Relaxed structures: Hf5Cd

A uniaxial stress strained Hf5Cd along [100]. Positive strain is tensile. Indices refer to the conventional cell of the ordered crystal (P4/mmm). On the cubic axes of the simpler crystal in which Cd and Hf aren't told apart, [100] is of the type <110>. The atoms and the rest of the lattice relaxed, so that the only stress is the imposed one.

Hf5Cd (P4/mmm), relaxed in AM05 (VASP):
{"group": "P4/mmm", "cell": {"a": 3.107, "c": 13.171}, "sites": [["Cd", "1d", 0.5, 0.5, 0.5], ["Hf", "1a", 0, 0, 0], ["Hf", "2g", 0, 0, 0.333], ["Hf", "2h", 0.5, 0.5, 0.1694]]}

Hf5Cd (P4/mmm), relaxed in r2SCAN+SOC (our DFT code):
{"group": "P4/mmm", "cell": {"a": 3.159, "c": 13.2}, "sites": [["Cd", "1d", 0.5, 0.5, 0.5], ["Hf", "1a", 0, 0, 0], ["Hf", "2g", 0, 0, 0.3354], ["Hf", "2h", 0.5, 0.5, 0.1717]]}

Hf5Cd (P4/mmm), relaxed in TM (VASP):
{"group": "P4/mmm", "cell": {"a": 3.129, "c": 13.15}, "sites": [["Cd", "1d", 0.5, 0.5, 0.5], ["Hf", "1a", 0, 0, 0], ["Hf", "2g", 0, 0, 0.3348], ["Hf", "2h", 0.5, 0.5, 0.1708]]}

Hf5Cd (P4/mmm), relaxed in HSE06 (our DFT code):
{"group": "P4/mmm", "cell": {"a": 3.175, "c": 13.366}, "sites": [["Cd", "1d", 0.5, 0.5, 0.5], ["Hf", "1a", 0, 0, 0], ["Hf", "2g", 0, 0, 0.334], ["Hf", "2h", 0.5, 0.5, 0.1716]]}

Hf5Cd (P4/mmm), -1% uniaxial strain along [100], relaxed in r2SCAN (our DFT code):
{"group": "Pmmm", "cell": {"a": 3.129, "b": 3.156, "c": 13.325}, "sites": [["Cd", "1h", 0.5, 0.5, 0.5], ["Hf", "1a", 0, 0, 0], ["Hf", "2q", 0, 0, 0.3346], ["Hf", "2t", 0.5, 0.5, 0.1713]]}

Hf5Cd (P4/mmm), -1% uniaxial strain along [100], relaxed in PBEsol (our DFT code):
{"group": "Pmmm", "cell": {"a": 3.08, "b": 3.108, "c": 13.261}, "sites": [["Cd", "1h", 0.5, 0.5, 0.5], ["Hf", "1a", 0, 0, 0], ["Hf", "2q", 0, 0, 0.3329], ["Hf", "2t", 0.5, 0.5, 0.1692]]}

Hf5Cd (P4/mmm), -1% uniaxial strain along [100], relaxed in AM05 (VASP):
{"group": "Pmmm", "cell": {"a": 3.076, "b": 3.104, "c": 13.265}, "sites": [["Cd", "1h", 0.5, 0.5, 0.5], ["Hf", "1a", 0, 0, 0], ["Hf", "2q", 0, 0, 0.3325], ["Hf", "2t", 0.5, 0.5, 0.1692]]}

Hf5Cd (P4/mmm), -1% uniaxial strain along [100], relaxed in r2SCAN+SOC (our DFT code):
{"group": "Pmmm", "cell": {"a": 3.127, "b": 3.154, "c": 13.305}, "sites": [["Cd", "1h", 0.5, 0.5, 0.5], ["Hf", "1a", 0, 0, 0], ["Hf", "2q", 0, 0, 0.3348], ["Hf", "2t", 0.5, 0.5, 0.1713]]}

Hf5Cd (P4/mmm), -1% uniaxial strain along [100], relaxed in TM (VASP):
{"group": "Pmmm", "cell": {"a": 3.099, "b": 3.125, "c": 13.249}, "sites": [["Cd", "1h", 0.5, 0.5, 0.5], ["Hf", "1a", 0, 0, 0], ["Hf", "2q", 0, 0, 0.3342], ["Hf", "2t", 0.5, 0.5, 0.1705]]}

Hf5Cd (P4/mmm), -1% uniaxial strain along [100], relaxed in HSE06 (our DFT code):
{"group": "Pmmm", "cell": {"a": 3.143, "b": 3.171, "c": 13.455}, "sites": [["Cd", "1h", 0.5, 0.5, 0.5], ["Hf", "1a", 0, 0, 0], ["Hf", "2q", 0, 0, 0.3337], ["Hf", "2t", 0.5, 0.5, 0.1714]]}

Hf5Cd (P4/mmm), +1% uniaxial strain along [100], relaxed in r2SCAN (our DFT code):
{"group": "Pmmm", "cell": {"a": 3.165, "b": 3.192, "c": 13.119}, "sites": [["Cd", "1h", 0.5, 0.5, 0.5], ["Hf", "1a", 0, 0, 0], ["Hf", "2q", 0, 0, 0.3357], ["Hf", "2t", 0.5, 0.5, 0.1719]]}

Hf5Cd (P4/mmm), +1% uniaxial strain along [100], relaxed in PBEsol (our DFT code):
{"group": "Pmmm", "cell": {"a": 3.114, "b": 3.142, "c": 13.071}, "sites": [["Cd", "1h", 0.5, 0.5, 0.5], ["Hf", "1a", 0, 0, 0], ["Hf", "2q", 0, 0, 0.3338], ["Hf", "2t", 0.5, 0.5, 0.1697]]}

Hf5Cd (P4/mmm), +1% uniaxial strain along [100], relaxed in AM05 (VASP):
{"group": "Pmmm", "cell": {"a": 3.11, "b": 3.138, "c": 13.073}, "sites": [["Cd", "1h", 0.5, 0.5, 0.5], ["Hf", "1a", 0, 0, 0], ["Hf", "2q", 0, 0, 0.3335], ["Hf", "2t", 0.5, 0.5, 0.1697]]}

Hf5Cd (P4/mmm), +1% uniaxial strain along [100], relaxed in r2SCAN+SOC (our DFT code):
{"group": "Pmmm", "cell": {"a": 3.164, "b": 3.19, "c": 13.097}, "sites": [["Cd", "1h", 0.5, 0.5, 0.5], ["Hf", "1a", 0, 0, 0], ["Hf", "2q", 0, 0, 0.3358], ["Hf", "2t", 0.5, 0.5, 0.172]]}

Hf5Cd (P4/mmm), +1% uniaxial strain along [100], relaxed in TM (VASP):
{"group": "Pmmm", "cell": {"a": 3.135, "b": 3.162, "c": 13.044}, "sites": [["Cd", "1h", 0.5, 0.5, 0.5], ["Hf", "1a", 0, 0, 0], ["Hf", "2q", 0, 0, 0.3352], ["Hf", "2t", 0.5, 0.5, 0.1711]]}

Hf5Cd (P4/mmm), +1% uniaxial strain along [100], relaxed in HSE06 (our DFT code):
{"group": "Pmmm", "cell": {"a": 3.179, "b": 3.207, "c": 13.284}, "sites": [["Cd", "1h", 0.5, 0.5, 0.5], ["Hf", "1a", 0, 0, 0], ["Hf", "2q", 0, 0, 0.3343], ["Hf", "2t", 0.5, 0.5, 0.1718]]}

Hf5Cd (P4/mmm), +2% uniaxial strain along [100], relaxed in r2SCAN (our DFT code):
{"group": "Pmmm", "cell": {"a": 3.172, "b": 3.223, "c": 13.009}, "sites": [["Cd", "1h", 0.5, 0.5, 0.5], ["Hf", "1a", 0, 0, 0], ["Hf", "2q", 0, 0, 0.3361], ["Hf", "2t", 0.5, 0.5, 0.1722]]}

Hf5Cd (P4/mmm), +2% uniaxial strain along [100], relaxed in PBEsol (our DFT code):
{"group": "Pmmm", "cell": {"a": 3.118, "b": 3.173, "c": 12.971}, "sites": [["Cd", "1h", 0.5, 0.5, 0.5], ["Hf", "1a", 0, 0, 0], ["Hf", "2q", 0, 0, 0.3343], ["Hf", "2t", 0.5, 0.5, 0.1699]]}

Hf5Cd (P4/mmm), +2% uniaxial strain along [100], relaxed in AM05 (VASP):
{"group": "Pmmm", "cell": {"a": 3.114, "b": 3.169, "c": 12.973}, "sites": [["Cd", "1h", 0.5, 0.5, 0.5], ["Hf", "1a", 0, 0, 0], ["Hf", "2q", 0, 0, 0.334], ["Hf", "2t", 0.5, 0.5, 0.1699]]}

Hf5Cd (P4/mmm), +2% uniaxial strain along [100], relaxed in r2SCAN+SOC (our DFT code):
{"group": "Pmmm", "cell": {"a": 3.172, "b": 3.222, "c": 12.984}, "sites": [["Cd", "1h", 0.5, 0.5, 0.5], ["Hf", "1a", 0, 0, 0], ["Hf", "2q", 0, 0, 0.3363], ["Hf", "2t", 0.5, 0.5, 0.1723]]}

Hf5Cd (P4/mmm), +2% uniaxial strain along [100], relaxed in TM (VASP):
{"group": "Pmmm", "cell": {"a": 3.14, "b": 3.193, "c": 12.938}, "sites": [["Cd", "1h", 0.5, 0.5, 0.5], ["Hf", "1a", 0, 0, 0], ["Hf", "2q", 0, 0, 0.3357], ["Hf", "2t", 0.5, 0.5, 0.1713]]}

Hf5Cd (P4/mmm), +2% uniaxial strain along [100], relaxed in HSE06 (our DFT code):
{"group": "Pmmm", "cell": {"a": 3.183, "b": 3.238, "c": 13.179}, "sites": [["Cd", "1h", 0.5, 0.5, 0.5], ["Hf", "1a", 0, 0, 0], ["Hf", "2q", 0, 0, 0.335], ["Hf", "2t", 0.5, 0.5, 0.1725]]}

Hf5Cd (P4/mmm), +2% uniaxial strain along [100], other dimensions held, relaxed in r2SCAN (our DFT code):
{"group": "Pmmm", "cell": {"a": 3.16, "b": 3.223, "c": 13.223}, "sites": [["Cd", "1h", 0.5, 0.5, 0.5], ["Hf", "1a", 0, 0, 0], ["Hf", "2q", 0, 0, 0.3352], ["Hf", "2t", 0.5, 0.5, 0.1719]]}

Hf5Cd (P4/mmm), +2% uniaxial strain along [100], other dimensions held, relaxed in PBEsol (our DFT code):
{"group": "Pmmm", "cell": {"a": 3.111, "b": 3.173, "c": 13.169}, "sites": [["Cd", "1h", 0.5, 0.5, 0.5], ["Hf", "1a", 0, 0, 0], ["Hf", "2q", 0, 0, 0.3334], ["Hf", "2t", 0.5, 0.5, 0.1698]]}

Hf5Cd (P4/mmm), +2% uniaxial strain along [100], other dimensions held, relaxed in AM05 (VASP):
{"group": "Pmmm", "cell": {"a": 3.107, "b": 3.169, "c": 13.171}, "sites": [["Cd", "1h", 0.5, 0.5, 0.5], ["Hf", "1a", 0, 0, 0], ["Hf", "2q", 0, 0, 0.3331], ["Hf", "2t", 0.5, 0.5, 0.1697]]}

Hf5Cd (P4/mmm), +2% uniaxial strain along [100], other dimensions held, relaxed in r2SCAN+SOC (our DFT code):
{"group": "Pmmm", "cell": {"a": 3.158, "b": 3.222, "c": 13.205}, "sites": [["Cd", "1h", 0.5, 0.5, 0.5], ["Hf", "1a", 0, 0, 0], ["Hf", "2q", 0, 0, 0.3354], ["Hf", "2t", 0.5, 0.5, 0.172]]}

Hf5Cd (P4/mmm), +2% uniaxial strain along [100], other dimensions held, relaxed in TM (VASP):
{"group": "Pmmm", "cell": {"a": 3.131, "b": 3.193, "c": 13.143}, "sites": [["Cd", "1h", 0.5, 0.5, 0.5], ["Hf", "1a", 0, 0, 0], ["Hf", "2q", 0, 0, 0.3348], ["Hf", "2t", 0.5, 0.5, 0.1711]]}

Hf5Cd (P4/mmm), +2% uniaxial strain along [100], other dimensions held, relaxed in HSE06 (our DFT code):
{"group": "Pmmm", "cell": {"a": 3.175, "b": 3.238, "c": 13.367}, "sites": [["Cd", "1h", 0.5, 0.5, 0.5], ["Hf", "1a", 0, 0, 0], ["Hf", "2q", 0, 0, 0.3339], ["Hf", "2t", 0.5, 0.5, 0.1719]]}
